Relaxed structures: MgMoN2

In MgMoN2, one Mg atom in 8 was replaced by Si or Hf. All runs used one cell of 32 atoms, in which the atoms and the lattice relaxed.

MgMoN2 (P63/mmc), relaxed in PBEsol+U (our DFT code):
{"group": "P6_3/mmc", "cell": {"a": 2.902, "c": 10.504}, "sites": [["Mg", "2a", 0, 0, 0], ["Mo", "2c", "1/3", "2/3", 0.25], ["N", "4f", "1/3", "2/3", 0.6283]]}

Si substituting for Mg in MgMoN2 (P63/mmc), 1 in 8, relaxed in r2SCAN (our DFT code):
{"group": "P-3m1", "cell": {"a": 5.816, "c": 10.475}, "sites": [["Mg", "1b", 0, 0, 0.5], ["Mg", "3e", 0, 0.5, 0], ["Mg", "3f", 0, 0.5, 0.5], ["Mo", "2d", "1/3", "2/3", 0.7496], ["Mo", "6i", 0.1662, 0.3323, 0.2484], ["N", "2d", "1/3", "2/3", 0.1263], ["N", "2d", "1/3", "2/3", 0.3718], ["N", "6i", 0.1551, 0.3101, 0.8825], ["N", "6i", 0.1669, 0.3338, 0.6282], ["Si", "1a", 0, 0, 0]]}

Si substituting for Mg in MgMoN2 (P63/mmc), 1 in 8, relaxed in PBEsol (Quantum ESPRESSO):
{"group": "P-3m1", "cell": {"a": 5.79, "c": 10.466}, "sites": [["Mg", "1b", 0, 0, 0.5], ["Mg", "3e", 0, 0.5, 0], ["Mg", "3f", 0, 0.5, 0.5], ["Mo", "2d", "1/3", "2/3", 0.7501], ["Mo", "6i", 0.1663, 0.3326, 0.2486], ["N", "2d", "1/3", "2/3", 0.1269], ["N", "2d", "1/3", "2/3", 0.3713], ["N", "6i", 0.1562, 0.3124, 0.8807], ["N", "6i", 0.167, 0.3339, 0.629], ["Si", "1a", 0, 0, 0]]}

Si substituting for Mg in MgMoN2 (P63/mmc), 1 in 8, relaxed in PBEsol+U (our DFT code):
{"group": "P-3m1", "cell": {"a": 5.824, "c": 10.373}, "sites": [["Mg", "1b", 0, 0, 0.5], ["Mg", "3e", 0, 0.5, 0], ["Mg", "3f", 0, 0.5, 0.5], ["Mo", "2d", "1/3", "2/3", 0.7537], ["Mo", "6i", 0.1669, 0.3337, 0.2483], ["N", "2d", "1/3", "2/3", 0.1273], ["N", "2d", "1/3", "2/3", 0.3708], ["N", "6i", 0.1542, 0.3084, 0.8819], ["N", "6i", 0.1675, 0.3351, 0.6303], ["Si", "1a", 0, 0, 0]]}

Si substituting for Mg in MgMoN2 (P63/mmc), 1 in 8, relaxed in SOGGA11 (VASP):
{"group": "P-3m1", "cell": {"a": 5.799, "c": 10.426}, "sites": [["Mg", "1b", 0, 0, 0.5], ["Mg", "3e", 0, 0.5, 0], ["Mg", "3f", 0, 0.5, 0.5], ["Mo", "2d", "1/3", "2/3", 0.7506], ["Mo", "6i", 0.1662, 0.3324, 0.2482], ["N", "2d", "1/3", "2/3", 0.1282], ["N", "2d", "1/3", "2/3", 0.3697], ["N", "6i", 0.1543, 0.3087, 0.8807], ["N", "6i", 0.1671, 0.3342, 0.6309], ["Si", "1a", 0, 0, 0]]}

Si substituting for Mg in MgMoN2 (P63/mmc), 1 in 8, relaxed in r2SCAN+SOC (our DFT code):
{"group": "P-3m1", "cell": {"a": 5.816, "c": 10.475}, "sites": [["Mg", "1b", 0, 0, 0.5], ["Mg", "3e", 0, 0.5, 0], ["Mg", "3f", 0, 0.5, 0.5], ["Mo", "2d", "1/3", "2/3", 0.7496], ["Mo", "6i", 0.1662, 0.3323, 0.2484], ["N", "2d", "1/3", "2/3", 0.1263], ["N", "2d", "1/3", "2/3", 0.3718], ["N", "6i", 0.155, 0.3101, 0.8825], ["N", "6i", 0.1669, 0.3338, 0.6282], ["Si", "1a", 0, 0, 0]]}

Hf substituting for Mg in MgMoN2 (P63/mmc), 1 in 8, relaxed in r2SCAN (our DFT code):
{"group": "P-3m1", "cell": {"a": 5.896, "c": 10.483}, "sites": [["Hf", "1a", 0, 0, 0], ["Mg", "1b", 0, 0, 0.5], ["Mg", "3e", 0, 0.5, 0], ["Mg", "3f", 0, 0.5, 0.5], ["Mo", "2d", "1/3", "2/3", 0.7505], ["Mo", "6i", 0.1684, 0.3367, 0.2506], ["N", "2d", "1/3", "2/3", 0.1275], ["N", "2d", "1/3", "2/3", 0.3728], ["N", "6i", 0.1667, 0.3334, 0.6282], ["N", "6i", 0.1676, 0.3351, 0.8739]]}

Hf substituting for Mg in MgMoN2 (P63/mmc), 1 in 8, relaxed in PBEsol (Quantum ESPRESSO):
{"group": "P-3m1", "cell": {"a": 5.865, "c": 10.469}, "sites": [["Hf", "1a", 0, 0, 0], ["Mg", "1b", 0, 0, 0.5], ["Mg", "3e", 0, 0.5, 0], ["Mg", "3f", 0, 0.5, 0.5], ["Mo", "2d", "1/3", "2/3", 0.7506], ["Mo", "6i", 0.1683, 0.3367, 0.2503], ["N", "2d", "1/3", "2/3", 0.1278], ["N", "2d", "1/3", "2/3", 0.3719], ["N", "6i", 0.1666, 0.3331, 0.629], ["N", "6i", 0.1678, 0.3357, 0.8727]]}

Hf substituting for Mg in MgMoN2 (P63/mmc), 1 in 8, relaxed in PBEsol+U (our DFT code):
{"group": "P-3m1", "cell": {"a": 5.889, "c": 10.433}, "sites": [["Hf", "1a", 0, 0, 0], ["Mg", "1b", 0, 0, 0.5], ["Mg", "3e", 0, 0.5, 0], ["Mg", "3f", 0, 0.5, 0.5], ["Mo", "2d", "1/3", "2/3", 0.7507], ["Mo", "6i", 0.1682, 0.3363, 0.2504], ["N", "2d", "1/3", "2/3", 0.1284], ["N", "2d", "1/3", "2/3", 0.3717], ["N", "6i", 0.1667, 0.3333, 0.6294], ["N", "6i", 0.1672, 0.3345, 0.873]]}

Hf substituting for Mg in MgMoN2 (P63/mmc), 1 in 8, relaxed in SOGGA11 (VASP):
{"group": "P-3m1", "cell": {"a": 5.879, "c": 10.442}, "sites": [["Hf", "1a", 0, 0, 0], ["Mg", "1b", 0, 0, 0.5], ["Mg", "3e", 0, 0.5, 0], ["Mg", "3f", 0, 0.5, 0.5], ["Mo", "2d", "1/3", "2/3", 0.751], ["Mo", "6i", 0.168, 0.3359, 0.2504], ["N", "2d", "1/3", "2/3", 0.1298], ["N", "2d", "1/3", "2/3", 0.3701], ["N", "6i", 0.1667, 0.3335, 0.6308], ["N", "6i", 0.1673, 0.3345, 0.8716]]}

Hf substituting for Mg in MgMoN2 (P63/mmc), 1 in 8, relaxed in r2SCAN+SOC (our DFT code):
{"group": "P-3m1", "cell": {"a": 5.895, "c": 10.484}, "sites": [["Hf", "1a", 0, 0, 0], ["Mg", "1b", 0, 0, 0.5], ["Mg", "3e", 0, 0.5, 0], ["Mg", "3f", 0, 0.5, 0.5], ["Mo", "2d", "1/3", "2/3", 0.7504], ["Mo", "6i", 0.1685, 0.337, 0.2506], ["N", "2d", "1/3", "2/3", 0.1274], ["N", "2d", "1/3", "2/3", 0.3729], ["N", "6i", 0.1667, 0.3333, 0.6282], ["N", "6i", 0.1675, 0.3349, 0.8739]]}
